Tetragonal ErTaO4 from first principles

This crystal was derived from ErNbO4 (I-4m2; itself made from TiO2 by substitution) by replacing Nb by Ta.

PBEsol: plane-wave DFT (VASP), gave the structure
MACE-MPA-0: machine-learned potential, relaxed for itself
r2SCAN: meta-GGA DFT (VASP), at the PBEsol geometry

Computing times, on virtual CPUs of a shared server
Method | k-points | One run
PBEsol (VASP) | 10×10×10 | 3 min on 16 CPUs
r2SCAN (VASP) | 10×10×10 | 12 min on 8 CPUs
MACE-MPA-0 | n/a | under 1 s on 1 CPU
One run is the wall time to compute the 6-atom cell from scratch, at fixed geometry with those k-points, plus any analysis of its bands, orbitals and charges, which differs between methods.

PBEsol often misses the gap of magnetic compounds like this one. PBEsol: Without U the 4f levels lie too near the Fermi level. r2SCAN: Without U the 4f levels lie too near the Fermi level. The spins were started parallel, and another order may lie lower. The k-mesh alone can make changes of about 3% in the density of states, so its trend here is hardly resolved.

Property | PBEsol | MACE-MPA-0 | r2SCAN
Formation energy (eV/atom) | −3.139 | −3.421 | n/a
Spin moment per atom (μB) | 0.50 | n/a | 0.50
Volume per atom (Å³) | 14.46 | 14.82 | n/a
Bulk modulus (GPa) | n/a | 167 | n/a

It has no band gap in PBEsol, and the states at the Fermi level are mainly Er f.

A sample of this composition has been made, with a cell that fits P2/c (Kelly et al., 2026).

At 0 K, MACE-MPA-0 finds no imaginary vibration in a supercell of 48 atoms.

The crystal is tetragonal (I-4m2). Its primitive cell in JSON:
{"lattice_angstrom": [[-3.9869, 0.0, 0.0], [0.0, 3.9869, 0.0], [1.9935, -1.9935, -5.4567]], "species": ["O", "O", "O", "O", "Ta", "Er"], "fractional": [[0.5258, 0.0258, 0.0516], [0.82, 0.82, 0.64], [0.9742, 0.4742, 0.9484], [0.18, 0.18, 0.36], [0.0, 0.0, 0.0], [0.75, 0.25, 0.5]]}